Relaxed structures: GaN

One point defect at a time was put into GaN: N vacancy; Ga vacancy; Li interstitial. The perfect cell has 32 atoms. Its lattice was held, and the atoms relaxed.

A neutral Li interstitial in GaN (F-43m), 32-atom cell, relaxed in PBEsol (Quantum ESPRESSO):
{"group": "I-43m", "cell": {"a": 8.997}, "sites": [["Ga", "8c", 0.249, 0.249, 0.249], ["Ga", "12d", 0, 0.25, 0.5], ["Ga", "12e", 0, 0, 0.2612], ["Li", "2a", 0, 0, 0], ["N", "8c", 0.1227, 0.1227, 0.1227], ["N", "24g", 0.1231, 0.3732, 0.3732]]}
